Relaxed structures: Sb2SeTe2

A second layer was laid on a sheet of Sb2SeTe2, in different stackings. The atoms and the in-plane lattice relaxed, and the threefold axis kept the layers from sliding.

A sheet of Sb2SeTe2, relaxed in PBE+D3(BJ) (VASP):
5
Lattice="4.1596 0 0 -2.0798 3.6024 0 0 0 20.2449" pbc="T T F"
Se 0 2.402 6.483
Sb 2.08 1.201 7.954
Te 0 0 9.978
Sb 0 2.402 12.001
Te 2.08 1.201 13.769

A sheet of Sb2SeTe2, two layers, parallel, Se over Sb, relaxed in PBE+D3(BJ) (VASP):
10
Lattice="4.1612 0 0 -2.0806 3.6037 0 0 0 30.5707" pbc="T T F"
Se 0 0 6.567
Sb 0 2.402 8.034
Te 2.081 1.201 10.059
Sb 0 0 12.075
Te 0 2.402 13.846
Se 0 0 16.72
Sb 0 2.402 18.202
Te 2.081 1.201 20.215
Sb 0 0 22.238
Te 0 2.402 24.005

A sheet of Sb2SeTe2, two layers, parallel, Se over a deeper Te, relaxed in PBE+D3(BJ) (VASP):
10
Lattice="4.1746 0 0 -2.0873 3.6153 0 0 0 30.5707" pbc="T T F"
Se 0 0 6.769
Sb 0 2.41 8.225
Te 2.087 1.205 10.248
Sb 0 0 12.262
Te 0 2.41 14.03
Se 2.087 1.205 16.533
Sb 0 0 18.022
Te 0 2.41 20.025
Sb 2.087 1.205 22.045
Te 0 0 23.802

A sheet of Sb2SeTe2, two layers, turned 180°, Se over Sb, relaxed in PBE+D3(BJ) (VASP):
10
Lattice="4.1643 0 0 -2.0822 3.6064 0 0 0 30.5707" pbc="T T F"
Se 0 0 6.673
Sb 0 2.404 8.138
Te 2.082 1.202 10.163
Sb 0 0 12.18
Te 0 2.404 13.951
Se 0 0 16.612
Sb 2.082 1.202 18.098
Te 0 2.404 20.112
Sb 0 0 22.135
Te 2.082 1.202 23.9

A sheet of Sb2SeTe2, two layers, turned 180°, Se over Te, relaxed in PBE+D3(BJ) (VASP):
10
Lattice="4.1571 0 0 -2.0785 3.6001 0 0 0 31.2707" pbc="T T F"
Se 0 0 6.54
Sb 0 2.4 8.009
Te 2.079 1.2 10.035
Sb 0 0 12.052
Te 0 2.4 13.827
Se 0 2.4 17.442
Sb 0 0 18.922
Te 2.079 1.2 20.94
Sb 0 2.4 22.964
Te 0 0 24.732
